Relaxed structures: La2PdGe2

In La2PdGe2, one Pd atom in 6 was replaced by Ni or Pt. All runs used one cell of 30 atoms, in which the atoms and the lattice relaxed.

La2PdGe2 (C2/m), relaxed in HSE06:
{"group": "C2/m", "cell": {"a": 11.14, "b": 4.43, "c": 11.342, "beta": 118.08}, "sites": [["Ge", "4i", 0.0282, 0, 0.906], ["Ge", "4i", 0.1223, 0.5, 0.6101], ["La", "4i", 0.0889, 0, 0.3934], ["La", "4i", 0.2038, 0.5, 0.144], ["Pd", "4i", 0.0727, 0.5, 0.8172]]}

Ni substituting for Pd in La2PdGe2 (C2/m), 1 in 6, relaxed in r2SCAN:
30
Lattice="5.5707 -6.6051 0.0381 -5.5707 -6.6051 -0.0381 5.3237 0 -9.9839" pbc="T T T"
Ge 4.386 -8.694 -9.089
Ge 4.386 -4.516 -9.089
Ge 10.048 -6.605 -9.029
La 1.272 -8.786 -8.571
La 1.272 -4.424 -8.571
La 6.851 -6.605 -8.522
Pd 3.597 -10.975 -8.138
Ni 3.647 -6.605 -8.076
Pd 3.597 -2.235 -8.138
Ge 1.979 -6.605 -6.192
Ge 1.927 -11.001 -6.096
La 4.275 -8.786 -6.052
La -1.296 -6.605 -6.084
La 4.275 -4.424 -6.052
Ge 1.927 -2.209 -6.096
Ge 3.42 -11.002 -3.89
La 1.085 -8.798 -3.931
Ge 3.422 -6.605 -3.894
La 6.647 -6.605 -3.914
La 1.085 -4.412 -3.931
Ge 3.42 -2.208 -3.89
Pd 1.726 -10.993 -1.855
Pd 1.744 -6.605 -1.867
Pd 1.726 -2.217 -1.855
La -1.55 -6.605 -1.458
La 4.03 -8.82 -1.389
La 4.03 -4.39 -1.389
Ge -4.767 -6.605 -0.975
Ge 0.847 -8.786 -0.861
Ge 0.847 -4.425 -0.861

Ni substituting for Pd in La2PdGe2 (C2/m), 1 in 6, relaxed in PBEsol:
30
Lattice="5.502 -6.5459 -0.0062 -5.502 -6.5459 0.0062 5.3363 0 -9.8181" pbc="T T T"
Ge 4.366 -8.628 -8.969
Ge 9.906 -6.546 -8.996
Ge 4.366 -4.464 -8.969
La 1.32 -8.713 -8.38
La 6.824 -6.546 -8.372
La 1.32 -4.379 -8.38
Pd 3.65 -10.881 -7.993
Pd 3.65 -2.211 -7.993
Ni 3.685 -6.546 -7.94
Ge 2.025 -6.546 -6.095
Ge 1.974 -10.905 -6.014
Ge 1.974 -2.187 -6.014
La 4.302 -8.707 -5.933
La -1.194 -6.546 -5.923
La 4.302 -4.384 -5.933
La 1.062 -8.717 -3.89
La 6.561 -6.546 -3.911
La 1.062 -4.375 -3.89
Ge 3.384 -10.904 -3.809
Ge 3.387 -6.546 -3.812
Ge 3.384 -2.188 -3.809
Pd 1.683 -10.898 -1.84
Pd 1.714 -6.546 -1.838
Pd 1.683 -2.194 -1.84
La 3.993 -8.746 -1.417
La -1.511 -6.546 -1.437
La 3.993 -4.346 -1.417
Ge 0.894 -8.712 -0.809
Ge -4.609 -6.546 -0.839
Ge 0.894 -4.38 -0.809

Ni substituting for Pd in La2PdGe2 (C2/m), 1 in 6, relaxed in HSE06:
30
Lattice="5.5623 -6.6101 0.0303 -5.5623 -6.6101 -0.0303 5.3296 0 -9.9711" pbc="T T T"
Ge 4.433 -8.716 -9.049
Ge 10.064 -6.61 -9.008
Ge 4.433 -4.505 -9.049
La 1.27 -8.797 -8.551
La 1.27 -4.423 -8.551
La 6.83 -6.61 -8.511
Pd 3.565 -10.991 -8.151
Pd 3.565 -2.229 -8.151
Ni 3.604 -6.61 -8.101
Ge 1.958 -6.61 -6.166
Ge 1.91 -11.013 -6.085
La 4.248 -8.794 -6.051
La -1.309 -6.61 -6.077
La 4.248 -4.426 -6.051
Ge 1.91 -2.208 -6.085
Ge 3.437 -11.011 -3.888
La 1.107 -8.805 -3.922
Ge 3.439 -6.61 -3.891
La 6.666 -6.61 -3.902
La 1.107 -4.415 -3.922
Ge 3.437 -2.209 -3.888
Pd 1.765 -11.007 -1.822
Pd 1.783 -6.61 -1.833
Pd 1.765 -2.213 -1.822
La 4.049 -8.827 -1.402
La -1.521 -6.61 -1.45
La 4.049 -4.393 -1.402
Ge -4.772 -6.61 -0.98
Ge 0.817 -8.795 -0.902
Ge 0.817 -4.425 -0.902

Pt substituting for Pd in La2PdGe2 (C2/m), 1 in 6, relaxed in r2SCAN:
30
Lattice="5.577 -6.6325 0.0301 -5.577 -6.6325 -0.0301 5.3438 0 -10.0175" pbc="T T T"
Ge 4.487 -8.848 -9.113
Ge 10.099 -6.633 -9.055
Ge 4.487 -4.417 -9.113
La 1.3 -8.82 -8.597
La 6.859 -6.633 -8.562
La 1.3 -4.445 -8.597
Pd 3.579 -11.055 -8.166
Pd 3.579 -2.21 -8.166
Pt 3.603 -6.633 -8.146
Ge 1.915 -11.047 -6.116
La 4.264 -8.834 -6.073
La -1.325 -6.633 -6.1
Ge 1.914 -6.633 -6.122
La 4.264 -4.431 -6.073
Ge 1.915 -2.218 -6.116
Ge 3.436 -11.051 -3.9
La 1.094 -8.845 -3.945
Ge 3.436 -6.633 -3.9
La 6.677 -6.633 -3.923
La 1.094 -4.42 -3.945
Ge 3.436 -2.214 -3.9
Pd 1.755 -6.633 -1.856
Pd 1.758 -11.05 -1.85
Pd 1.758 -2.215 -1.85
La 4.051 -8.845 -1.421
La -1.533 -6.633 -1.43
La 4.051 -4.42 -1.421
Ge -4.786 -6.633 -0.984
Ge 0.844 -8.837 -0.91
Ge 0.844 -4.428 -0.91

Pt substituting for Pd in La2PdGe2 (C2/m), 1 in 6, relaxed in PBEsol:
30
Lattice="5.4995 -6.5928 -0.0113 -5.4995 -6.5928 0.0113 5.3428 0 -9.8303" pbc="T T T"
Ge 4.346 -8.791 -9.082
Ge 4.346 -4.394 -9.082
Ge 9.986 -6.593 -8.939
La 1.318 -8.75 -8.379
La 6.824 -6.593 -8.382
La 1.318 -4.436 -8.379
Pd 3.612 -10.975 -8.013
Pt 3.672 -6.593 -7.982
Pd 3.612 -2.211 -8.013
Ge 1.963 -10.979 -6.016
La 4.281 -8.786 -5.97
Ge 1.952 -6.593 -6.013
La 4.281 -4.399 -5.97
Ge 1.963 -2.207 -6.016
La -1.216 -6.593 -5.902
La 1.072 -8.797 -3.864
La 6.568 -6.593 -3.93
La 1.072 -4.389 -3.864
Ge 3.387 -10.981 -3.812
Ge 3.394 -6.593 -3.812
Ge 3.387 -2.205 -3.812
Pd 1.726 -10.974 -1.815
Pd 1.684 -6.593 -1.837
Pd 1.726 -2.212 -1.815
La 4.03 -8.769 -1.451
La 4.03 -4.416 -1.451
La -1.5 -6.593 -1.433
Ge -4.668 -6.593 -0.905
Ge 0.987 -8.782 -0.757
Ge 0.987 -4.403 -0.757

Pt substituting for Pd in La2PdGe2 (C2/m), 1 in 6, relaxed in HSE06:
30
Lattice="5.5725 -6.6354 0.0238 -5.5725 -6.6354 -0.0238 5.3507 0 -9.9932" pbc="T T T"
Ge 4.511 -8.849 -9.068
Ge 4.511 -4.422 -9.068
Ge 10.101 -6.635 -9.035
La 1.294 -8.826 -8.569
La 1.294 -4.445 -8.569
La 6.846 -6.635 -8.538
Pd 3.566 -11.059 -8.167
Pd 3.566 -2.211 -8.167
Pt 3.585 -6.635 -8.144
Ge 1.912 -11.052 -6.1
La 4.256 -8.839 -6.06
La -1.329 -6.635 -6.086
Ge 1.914 -6.635 -6.11
La 4.256 -4.432 -6.06
Ge 1.912 -2.219 -6.1
Ge 3.447 -11.057 -3.892
La 1.111 -8.848 -3.932
Ge 3.447 -6.635 -3.892
La 6.689 -6.635 -3.914
La 1.111 -4.423 -3.932
Ge 3.447 -2.214 -3.892
Pd 1.776 -11.055 -1.827
Pd 1.78 -6.635 -1.831
Pd 1.776 -2.215 -1.827
La 4.064 -8.85 -1.426
La -1.513 -6.635 -1.429
La 4.064 -4.42 -1.426
Ge -4.782 -6.635 -0.982
Ge 0.825 -8.84 -0.928
Ge 0.825 -4.43 -0.928
